Relaxed structures: In7NP6

In In7NP6, one P atom in 12 (site 3 of 3) was replaced by S, As or Se. All runs used one cell of 28 atoms, in which the atoms and the lattice relaxed.

In7NP6 (Cm), relaxed in r2SCAN:
{"group": "Cm", "cell": {"a": 7.045, "b": 28.738, "c": 4.081, "beta": 125.39}, "sites": [["In", "2a", 0.4386, 0, 0.9386], ["In", "4b", 0.0112, 0.2113, 0.0111], ["In", "4b", 0.0117, 0.061, 0.0118], ["In", "4b", 0.0123, 0.3593, 0.0122], ["N", "2a", 0.2423, 0, 0.2423], ["P", "4b", 0.2448, 0.4346, 0.2449], ["P", "4b", 0.2511, 0.1368, 0.2511], ["P", "4b", 0.2534, 0.2856, 0.2534]]}

S substituting for P (site 3 of 3) in In7NP6 (Cm), 1 in 12, relaxed in r2SCAN:
28
Lattice="-4.1009 -0.0056 -5.7767 -4.1061 0.0053 5.7804 -2.0527 14.3211 2.9039" pbc="T T T"
In -6.154 4.055 -2.861
In -6.153 8.256 -2.808
In -6.146 12.55 -2.819
P -2.049 1.845 -1.493
N -6.12 14.311 -1.489
S -6.153 1.89 -1.444
P -6.155 6.111 -1.393
P -6.152 10.378 -1.412
In -8.27 1.744 0.124
In -4.033 1.744 0.123
In -8.215 6.082 0.083
In -4.096 6.072 0.082
In -8.209 10.324 0.08
In -4.103 10.304 0.091
P -8.205 12.484 1.431
P -4.101 12.453 1.437
P -8.188 3.933 1.471
P -4.127 3.927 1.472
P -8.209 8.2 1.489
P -4.106 8.182 1.493
In -6.158 4.028 3.003
In -6.158 8.281 2.968
In -6.157 12.562 2.957
N -6.192 14.319 4.292
P -6.159 6.149 4.377
P -6.163 10.397 4.366
In -4.107 14.249 5.307
In -8.21 14.284 5.371

As substituting for P (site 3 of 3) in In7NP6 (Cm), 1 in 12, relaxed in r2SCAN:
28
Lattice="-4.0908 0.0004 -5.7578 -4.0922 -0.0004 5.7587 -2.0461 14.3968 2.8784" pbc="T T T"
In -6.137 4.121 -2.831
In -6.137 8.336 -2.823
In -6.134 12.638 -2.82
As -6.138 1.894 -1.469
P -2.046 1.88 -1.469
N -6.14 14.377 -1.48
P -6.137 6.214 -1.418
P -6.137 10.465 -1.433
In -4.054 1.749 0.106
In -8.221 1.752 0.107
In -8.181 6.088 0.057
In -4.092 6.093 0.058
In -8.183 10.331 0.064
In -4.091 10.346 0.065
P -8.181 3.955 1.448
P -4.094 3.956 1.446
P -8.183 12.487 1.41
P -4.092 12.508 1.41
P -8.183 8.218 1.459
P -4.092 8.227 1.457
In -6.137 8.309 2.939
In -6.141 12.629 2.941
In -6.137 4.049 2.955
P -6.138 6.174 4.337
P -6.138 10.449 4.323
N -6.135 14.372 4.278
In -4.091 14.346 5.39
In -8.184 14.387 5.409

Se substituting for P (site 3 of 3) in In7NP6 (Cm), 1 in 12, relaxed in r2SCAN:
28
Lattice="-4.1126 -0.004 -5.7936 -4.1172 0.0038 5.7969 -2.0583 14.357 2.9082" pbc="T T T"
In -6.172 8.305 -2.83
In -6.164 12.58 -2.84
P -2.055 1.849 -1.493
Se -6.169 1.891 -1.459
N -6.148 14.327 -1.49
P -6.172 6.175 -1.399
P -6.17 10.415 -1.419
In -8.236 6.101 0.071
In -4.11 6.099 0.071
In -8.232 10.329 0.071
In -4.115 10.331 0.081
In -8.343 1.746 0.171
In -3.994 1.743 0.172
P -8.227 12.482 1.434
P -4.113 12.479 1.436
P -8.207 3.961 1.475
P -4.142 3.958 1.474
P -8.231 8.214 1.491
P -4.118 8.209 1.491
In -2.06 4.158 2.892
In -6.175 4.036 3.017
In -6.174 8.298 2.969
In -6.173 12.581 2.957
N -6.199 14.329 4.307
P -6.176 6.165 4.386
P -6.179 10.414 4.374
In -4.118 14.214 5.303
In -8.233 14.311 5.384
